Relaxed structures: In3NPAs

One point defect at a time was put into In3NPAs: As-on-P antisite (site 1 of 2); N-on-P antisite (site 2 of 2); In vacancy (next to 1 As and 3 P). The perfect cell has 36 atoms. Its lattice was held, and the atoms relaxed.

In3NPAs (P3m1), relaxed in PBE (VASP):
{"group": "P3m1", "cell": {"a": 4.06, "c": 19.919}, "sites": [["As", "1a", 0, 0, 0.6265], ["As", "1c", "2/3", "1/3", 0.8145], ["In", "1a", 0, 0, 0.1379], ["In", "1a", 0, 0, 0.4923], ["In", "1a", 0, 0, 0.8705], ["In", "1c", "2/3", "1/3", 0.005], ["In", "1c", "2/3", "1/3", 0.3151], ["In", "1c", "2/3", "1/3", 0.6814], ["N", "1a", 0, 0, 0.9808], ["N", "1c", "2/3", "1/3", 0.1133], ["P", "1a", 0, 0, 0.2685], ["P", "1c", "2/3", "1/3", 0.4452]]}

A neutral As-on-P antisite (site 1 of 2) in In3NPAs (P3m1), 36-atom cell, relaxed in PBE (VASP):
{"group": "P31m", "cell": {"a": 7.032, "c": 19.919}, "sites": [["As", "1a", 0, 0, 0.3745], ["As", "1a", 0, 0, 0.7322], ["As", "2b", "1/3", "2/3", 0.3721], ["As", "3c", 0, 0.3315, 0.1854], ["In", "1a", 0, 0, 0.1281], ["In", "1a", 0, 0, 0.5088], ["In", "1a", 0, 0, 0.8663], ["In", "2b", "1/3", "2/3", 0.1306], ["In", "2b", "1/3", "2/3", 0.5058], ["In", "2b", "1/3", "2/3", 0.8625], ["In", "3c", 0, 0.3312, 0.3183], ["In", "3c", 0, 0.3366, 0.9959], ["In", "3c", 0, 0.3414, 0.6833], ["N", "1a", 0, 0, 0.0177], ["N", "2b", "1/3", "2/3", 0.0204], ["N", "3c", 0, 0.3358, 0.8878], ["P", "2b", "1/3", "2/3", 0.7319], ["P", "3c", 0, 0.3356, 0.5536]]}

A neutral N-on-P antisite (site 2 of 2) in In3NPAs (P3m1), 36-atom cell, relaxed in PBE (VASP):
{"group": "P31m", "cell": {"a": 7.032, "c": 19.919}, "sites": [["As", "1a", 0, 0, 0.1822], ["As", "2b", "1/3", "2/3", 0.1905], ["As", "3c", 0, 0.678, 0.3783], ["In", "1a", 0, 0, 0.3145], ["In", "1a", 0, 0, 0.6684], ["In", "1a", 0, 0, 0.9953], ["In", "2b", "1/3", "2/3", 0.3263], ["In", "2b", "1/3", "2/3", 0.6837], ["In", "2b", "1/3", "2/3", 0.9928], ["In", "3c", 0, 0.6598, 0.1306], ["In", "3c", 0, 0.6705, 0.8582], ["In", "3c", 0, 0.7029, 0.5147], ["N", "1a", 0, 0, 0.5542], ["N", "1a", 0, 0, 0.8864], ["N", "2b", "1/3", "2/3", 0.8837], ["N", "3c", 0, 0.6641, 0.0198], ["P", "2b", "1/3", "2/3", 0.5538], ["P", "3c", 0, 0.6755, 0.7264]]}

A neutral In vacancy (next to 1 As and 3 P) in In3NPAs (P3m1), 36-atom cell, relaxed in PBE (VASP):
{"group": "P31m", "cell": {"a": 7.032, "c": 19.919}, "sites": [["As", "1a", 0, 0, 0.3968], ["As", "2b", "1/3", "2/3", 0.3767], ["As", "3c", 0, 0.33, 0.1885], ["In", "1a", 0, 0, 0.1271], ["In", "1a", 0, 0, 0.8612], ["In", "2b", "1/3", "2/3", 0.1306], ["In", "2b", "1/3", "2/3", 0.5159], ["In", "2b", "1/3", "2/3", 0.8571], ["In", "3c", 0, 0.312, 0.3237], ["In", "3c", 0, 0.3278, 0.6769], ["In", "3c", 0, 0.3368, 0.9933], ["N", "1a", 0, 0, 0.0174], ["N", "2b", "1/3", "2/3", 0.0209], ["N", "3c", 0, 0.3358, 0.8852], ["P", "1a", 0, 0, 0.7319], ["P", "2b", "1/3", "2/3", 0.7263], ["P", "3c", 0, 0.2839, 0.5489]]}
